Relaxed structures: PtNi3Si4

Biaxial strain was applied to PtNi3Si4 in the (001) plane. Positive strain is tensile. Indices refer to the conventional cell of the ordered crystal (Pm). The atoms and the rest of the lattice relaxed, so that the only stress is the imposed one.

PtNi3Si4 (Pm), relaxed in PBEsol (VASP):
{"group": "Pm", "cell": {"a": 5.23, "b": 3.409, "c": 11.329, "beta": 90.11}, "sites": [["Ni", "1a", 0.0043, 0, 0.1004], ["Ni", "1a", 0.0077, 0, 0.5889], ["Ni", "1a", 0.5078, 0, 0.1618], ["Ni", "1b", 0.4899, 0.5, 0.3403], ["Ni", "1b", 0.4977, 0.5, 0.8492], ["Ni", "1b", 0.9869, 0.5, 0.4018], ["Pt", "1a", 0.5101, 0, 0.651], ["Pt", "1b", 0.995, 0.5, 0.9108], ["Si", "1a", 0.1769, 0, 0.2925], ["Si", "1a", 0.185, 0, 0.7913], ["Si", "1a", 0.6624, 0, 0.9692], ["Si", "1a", 0.6881, 0, 0.4444], ["Si", "1b", 0.3122, 0.5, 0.5285], ["Si", "1b", 0.3247, 0.5, 0.0563], ["Si", "1b", 0.8197, 0.5, 0.2087], ["Si", "1b", 0.8317, 0.5, 0.7051]]}

PtNi3Si4 (Pm), -0.8% biaxial strain in the (001) plane, relaxed in PBEsol (VASP):
{"group": "Pm", "cell": {"a": 5.188, "b": 3.382, "c": 11.425, "beta": 90.12}, "sites": [["Ni", "1a", 0.0043, 0, 0.1003], ["Ni", "1a", 0.008, 0, 0.5892], ["Ni", "1a", 0.508, 0, 0.1617], ["Ni", "1b", 0.4897, 0.5, 0.3405], ["Ni", "1b", 0.4974, 0.5, 0.8491], ["Ni", "1b", 0.9869, 0.5, 0.4012], ["Pt", "1a", 0.5102, 0, 0.6505], ["Pt", "1b", 0.9948, 0.5, 0.9109], ["Si", "1a", 0.1768, 0, 0.2915], ["Si", "1a", 0.186, 0, 0.7909], ["Si", "1a", 0.6613, 0, 0.97], ["Si", "1a", 0.6885, 0, 0.4451], ["Si", "1b", 0.3122, 0.5, 0.5275], ["Si", "1b", 0.3237, 0.5, 0.0561], ["Si", "1b", 0.8197, 0.5, 0.2093], ["Si", "1b", 0.8325, 0.5, 0.7062]]}

PtNi3Si4 (Pm), -1.6% biaxial strain in the (001) plane, relaxed in PBEsol (VASP):
{"group": "Pm", "cell": {"a": 5.146, "b": 3.354, "c": 11.524, "beta": 90.1}, "sites": [["Ni", "1a", 0.004, 0, 0.1003], ["Ni", "1a", 0.0085, 0, 0.5894], ["Ni", "1a", 0.508, 0, 0.1615], ["Ni", "1b", 0.4896, 0.5, 0.3408], ["Ni", "1b", 0.4974, 0.5, 0.849], ["Ni", "1b", 0.987, 0.5, 0.4005], ["Pt", "1a", 0.5103, 0, 0.65], ["Pt", "1b", 0.9948, 0.5, 0.911], ["Si", "1a", 0.1765, 0, 0.2906], ["Si", "1a", 0.1871, 0, 0.7905], ["Si", "1a", 0.6604, 0, 0.9708], ["Si", "1a", 0.6885, 0, 0.4461], ["Si", "1b", 0.3121, 0.5, 0.5265], ["Si", "1b", 0.3227, 0.5, 0.0558], ["Si", "1b", 0.8196, 0.5, 0.2099], ["Si", "1b", 0.8336, 0.5, 0.7073]]}

PtNi3Si4 (Pm), -2.4% biaxial strain in the (001) plane, relaxed in PBEsol (VASP):
{"group": "Pm", "cell": {"a": 5.104, "b": 3.327, "c": 11.628, "beta": 90.1}, "sites": [["Ni", "1a", 0.0036, 0, 0.1004], ["Ni", "1a", 0.0088, 0, 0.5897], ["Ni", "1a", 0.508, 0, 0.1613], ["Ni", "1b", 0.4895, 0.5, 0.3411], ["Ni", "1b", 0.4976, 0.5, 0.849], ["Ni", "1b", 0.9871, 0.5, 0.3997], ["Pt", "1a", 0.5103, 0, 0.6494], ["Pt", "1b", 0.9948, 0.5, 0.9111], ["Si", "1a", 0.1764, 0, 0.2896], ["Si", "1a", 0.1883, 0, 0.7901], ["Si", "1a", 0.6594, 0, 0.9716], ["Si", "1a", 0.6887, 0, 0.447], ["Si", "1b", 0.3117, 0.5, 0.5256], ["Si", "1b", 0.3219, 0.5, 0.0556], ["Si", "1b", 0.8194, 0.5, 0.2105], ["Si", "1b", 0.8345, 0.5, 0.7085]]}

PtNi3Si4 (Pm), -2.4% biaxial strain in the (001) plane, other dimensions held, relaxed in PBEsol (VASP):
{"group": "Pm", "cell": {"a": 5.104, "b": 3.327, "c": 11.33, "beta": 90.1}, "sites": [["Ni", "1a", 0.0052, 0, 0.1], ["Ni", "1a", 0.0102, 0, 0.588], ["Ni", "1a", 0.5093, 0, 0.1628], ["Ni", "1b", 0.4879, 0.5, 0.3396], ["Ni", "1b", 0.4962, 0.5, 0.8484], ["Ni", "1b", 0.9852, 0.5, 0.4017], ["Pt", "1a", 0.5125, 0, 0.6508], ["Pt", "1b", 0.9932, 0.5, 0.9119], ["Si", "1a", 0.1747, 0, 0.2916], ["Si", "1a", 0.1853, 0, 0.7905], ["Si", "1a", 0.6577, 0, 0.9706], ["Si", "1a", 0.6862, 0, 0.4449], ["Si", "1b", 0.3138, 0.5, 0.5265], ["Si", "1b", 0.3245, 0.5, 0.057], ["Si", "1b", 0.8213, 0.5, 0.2095], ["Si", "1b", 0.8369, 0.5, 0.7064]]}
